Trigonal MgCdPt3Si from first principles

This crystal was built from Mg2Pt3Si (R-3m) by replacing 50% of the Mg by Zn in an ordered pattern, then replacing Zn by Cd.

How was it computed?
We optimised the atoms and lattice with plane-wave r2SCAN in our DFT code, keeping the symmetry. For comparison we relaxed it with the hybrid HSE06 (our DFT code) and the machine-learned potential PET-OMAD-S.

Computing times, on virtual CPUs of a shared AMD EPYC server
Method | k-points | One run
r2SCAN (our DFT code) | 9×9×9 | 70 s on 1 CPU
v2-sregTM (VASP) | 9×9×9 | not given
r2SCAN+D3(BJ) (our DFT code) | 9×9×9 | 38 s on 1 CPU
HSE06 (our DFT code) | 9×9×9 | 58 s on 8 CPUs
PET-OMAD-S | n/a | under 1 s on 1 CPU
One run is the wall time to compute the 6-atom cell from scratch, at fixed geometry with those k-points, plus any analysis of its bands, orbitals and charges, which differs between methods.

HSE06 tends to make a metal's bands too wide and its moments too large, so a GGA is often nearer to measurement. The density of states is a broadened average over interpolated bands, and can be 20% or more from the value at the Fermi level itself.

Where are the atoms?
data_MgCdPt3Si
_symmetry_space_group_name_H-M 'R3m'
_symmetry_Int_Tables_number 160
_cell_length_a 5.476
_cell_length_b 5.476
_cell_length_c 11.301
_cell_angle_alpha 90
_cell_angle_beta 90
_cell_angle_gamma 120
loop_
_atom_site_label
_atom_site_fract_x
_atom_site_fract_y
_atom_site_fract_z
Mg1 0 0 0.3732
Cd1 0 0 0.6214
Si1 0 0 0.0015
Pt1 0.3334 0.1667 0.168

What does the calculation predict?
Method | Formation energy (eV/atom) | Volume per atom (Å³) | Bulk modulus (GPa) | Density of states at E_F (states/eV per atom)
r2SCAN | −0.705 | 16.30 | n/a | 0.20
HSE06 | −0.803 | 16.26 | n/a | 0.16
PET-OMAD-S | −0.663 | 16.09 | 165 | n/a

It has no band gap in r2SCAN, and the states at the Fermi level are mainly Pt d and Si p. It has none in HSE06 either.

What is known of its stability?
At 0 K, PET-OMAD-S finds it unstable, with imaginary vibration at the zone centre (down to 41i cm⁻¹).